Crystal record: Sc5Ga3N8 (Immm)

This crystal was modelled from Sc5Al3N8 (Immm; itself made from ScN by substitution) by replacing Al by Ga.

How was it computed?
We optimised the atoms and lattice with plane-wave HSE06, keeping the symmetry. For comparison we relaxed it with r2SCAN and the machine-learned potential PET-OMAD-S.

Computing times, on virtual CPUs of a shared AMD EPYC server
Method | k-points | One run
HSE06 | 6×6×6 | 77 s on 6 CPUs
r2SCAN | 6×6×6 | 74 s on 1 CPU
DD-r2SCANH | 4×4×4 | 87 s on 2 CPUs
PET-OMAD-S | n/a | under 1 s on 1 CPU
One run is the wall time to compute the 16-atom cell from scratch, at fixed geometry with those k-points, plus any analysis of its bands, orbitals and charges, which differs between methods. One run of DD-r2SCANH leaves out the run for its permittivity.

Where are the atoms?
The crystal is orthorhombic (Immm). Its primitive cell in POSCAR format:
Sc5Ga3N8
1.0
0 -4.4426 0
-4.4201 0 0
2.21 -2.2213 -8.6914
N Ga Sc
8 3 5
Direct
0.2524 0.7476 0.4952
0.7476 0.2524 0.5048
0.6201 0.8799 0.7598
0.5 0.5 0
0.3799 0.1201 0.2402
0.1253 0.3747 0.7493
0 0 0
0.8747 0.6253 0.2507
0.3762 0.6238 0.2477
0.6238 0.3762 0.7523
0.5 0 0
0.8772 0.1228 0.2456
0.2508 0.2492 0.4984
0.1228 0.8772 0.7544
0 0.5 0
0.7492 0.7508 0.5016

What is known of its stability?
At 0 K, PBEsol in a DFT program finds no imaginary vibration at the zone centre, though r2SCAN finds it unstable, with imaginary vibration at the zone centre (down to 51i cm⁻¹).

What does the calculation predict?
Property | HSE06 | r2SCAN | PET-OMAD-S
Band gap (eV) | 1.79 | 1.07 | n/a
Formation energy (eV/atom) | −1.278 | −1.371 | −1.317
Volume per atom (Å³) | 10.67 | 10.74 | 10.60
Bulk modulus (GPa) | n/a | n/a | 207

In HSE06 the gap is direct. PBEsol in a DFT program disagrees on the band gap, giving 0.59 eV.